Sn2Ge4Te3S3 (Pm)

Sn2Ge4Te3S3 was modelled from SnGe2Se3 (P21/m) by replacing Se by Te, then replacing 50% of the Te by S in an ordered pattern.

Method
We optimised the atoms and lattice with plane-wave PBEsol in VASP, keeping the symmetry. We then ran the hybrid HSE06 (VASP) and r2SCAN (VASP) on the result. For comparison we relaxed it with the machine-learned potential MACE-MPA-0.

Computing times, on virtual CPUs of a shared Intel Xeon server
Method | k-points | One run
PBEsol (VASP) | 5×8×3 | 2.9 min on 4 CPUs
r2SCAN (VASP) | 5×8×3 | 4.4 min on 6 CPUs
TM (VASP) | 5×8×3 | 4.9 min on 6 CPUs
HSE06 (VASP) | 3×5×2 | 18 min on 16 CPUs
MACE-MPA-0 | n/a | under 1 s on 1 CPU
One run is the wall time to compute the 12-atom cell from scratch, at fixed geometry with those k-points, plus any analysis of its bands, orbitals and charges, which differs between methods.

Spin-orbit coupling is left out of the properties listed below, though the crystal holds Te. The formation energy's elemental references include the S8 molecule.

Structure
The crystal is monoclinic (Pm). Its primitive cell in POSCAR format:
Sn2Ge4Te3S3
1.0
6.0696 0 0.0266
0 3.9309 0
-1.5096 0 12.6236
Ge Te S Sn
4 3 3 2
Direct
0.5446 0.75 0.9041
0.5272 0.25 0.0737
0.7545 0.75 0.5649
0.1545 0.25 0.4242
0.0918 0.75 0.9046
0.2859 0.75 0.5694
0.4527 0.75 0.2162
0.9208 0.25 0.1147
0.7656 0.25 0.4485
0.5561 0.25 0.7865
0.9733 0.75 0.251
0.9729 0.25 0.7422

Properties
Band gap (eV): PBEsol gives 0.24, HSE06 gives 0.50, r2SCAN gives 0.35
Formation energy (eV/atom): PBEsol gives −0.194, MACE-MPA-0 gives −0.192
Volume per atom (Å³): PBEsol gives 25.11, MACE-MPA-0 gives 27.92
Harmonic-mean electron mass (m_e): r2SCAN gives 0.170

The PBEsol gap is so narrow that the bands may be crossed or inverted.

Stability
At 0 K, MACE-MPA-0 finds a vibration that is very soft or unstable. Its PBEsol energy of mixing from SnGe2Te3 and SnGe2S3 in the P21/m structure is +16 meV/atom.